Sr2BiTaO6 (Amm2)

The starting structure is that of BaTiO3 (Amm2), with Ti replaced by equal parts of Bi and Ta and Ba replaced by Sr in one ordered arrangement.

Structure relaxed by PBEsol in the program VASP. Also run on that structure: LAK (VASP) and PBE (Quantum ESPRESSO). Relaxed separately: the machine-learned potential SevenNet-0.

Computing times, on virtual CPUs of a shared server
Method | k-points | One run
PBEsol (VASP) | 4×7×7 | not given
PBE (Quantum ESPRESSO) | 4×7×7 | 3 min on 8 CPUs
LAK (VASP) | 4×7×7 | not given
SevenNet-0 | n/a | under 1 s on 1 CPU
One run is the wall time to compute the 10-atom cell from scratch, at fixed geometry with those k-points, plus any analysis of its bands, orbitals and charges, which differs between methods.

Spin-orbit coupling is left out of the properties listed below, though the crystal holds Bi.

Property | PBEsol | SevenNet-0 | LAK | PBE
Band gap (eV) | 1.10 | n/a | 1.44 | 1.20
Formation energy (eV/atom) | −2.458 | −2.431 | n/a | n/a
Volume per atom (Å³) | 16.44 | 17.45 | n/a | n/a

In PBEsol the gap is indirect; the valence edge is mainly O p and Bi s; the conduction edge is mainly O s and Sr s.

At 0 K, SevenNet-0 finds it unstable, with imaginary vibration at the zone centre (down to 77i cm⁻¹).

The crystal is orthorhombic, Amm2 (No. 38), with a = 8.173 Å, b = 6.168 Å, c = 6.522 Å. Its sites are O 4d (0, 0.260, 0.217), 4c (0.218, 0, 0.443), 4e (1/2, 0.220, 0.218); Sr 4c (0.264, 0, 0.076); Ta 2a (0, 0, 0.543); Bi 2b (1/2, 0, 0.508).